Relaxed structures: InN

The amount of Sn in InN was varied, by putting it in place of one In atom in cells of 36, 16 and 8 atoms. In each cell the atoms and the lattice relaxed.

Sn substituting for In in InN (P63mc), 5.56% Sn, relaxed in PBE (GPAW):
{"group": "R3m", "cell": {"a": 10.723, "c": 17.367}, "sites": [["In", "3a", 0, 0, 0.2822], ["In", "3a", 0, 0, 0.6155], ["In", "9b", 0.1097, 0.5549, 0.4495], ["In", "9b", 0.1108, 0.2217, 0.4489], ["In", "9b", 0.1109, 0.2218, 0.1166], ["In", "18c", 0.0017, 0.3348, 0.2821], ["N", "3a", 0, 0, 0.1561], ["N", "3a", 0, 0, 0.4897], ["N", "3a", 0, 0, 0.8275], ["N", "9b", 0.1077, 0.2154, 0.9884], ["N", "9b", 0.1108, 0.2217, 0.6572], ["N", "9b", 0.1111, 0.2221, 0.3228], ["N", "18c", 0.0003, 0.3335, 0.1562], ["Sn", "3a", 0, 0, 0.9494]]}

Sn substituting for In in InN (P63mc), 12.5% Sn, relaxed in PBE (GPAW):
16
Lattice="-1.7865 3.0965 -5.8143 1.7884 -3.0954 -5.8143 -7.1498 0 0.0012" pbc="T T T"
In -1.785 -1.013 -8.657
Sn -5.358 -1.03 -8.635
N -5.361 0.985 -7.94
N -1.781 1.035 -7.918
In -3.578 -2.055 -5.719
In 0.002 -2.063 -5.735
In -5.356 1.024 -5.719
In -1.796 1.027 -5.731
N -5.365 -1.034 -5.02
N -1.787 -1.037 -5.031
N -7.15 2.064 -4.955
N -3.579 2.067 -5.031
In -5.374 -1.039 -2.837
In -1.771 -1.041 -2.842
N -5.403 1.056 -2.126
N -1.741 1.059 -2.144

Sn substituting for In in InN (P63mc), 25% Sn, relaxed in PBE (GPAW):
8
Lattice="1.8023 -3.1217 0 1.8023 3.1217 0 0 0 11.5798" pbc="T T T"
In 1.802 1.041 0.066
N 1.802 -1.041 0.825
Sn 1.802 -1.041 2.96
N 1.802 1.041 3.617
In 1.802 1.041 5.914
N 1.802 -1.041 6.575
In 1.802 -1.041 8.779
N 1.802 1.041 9.478
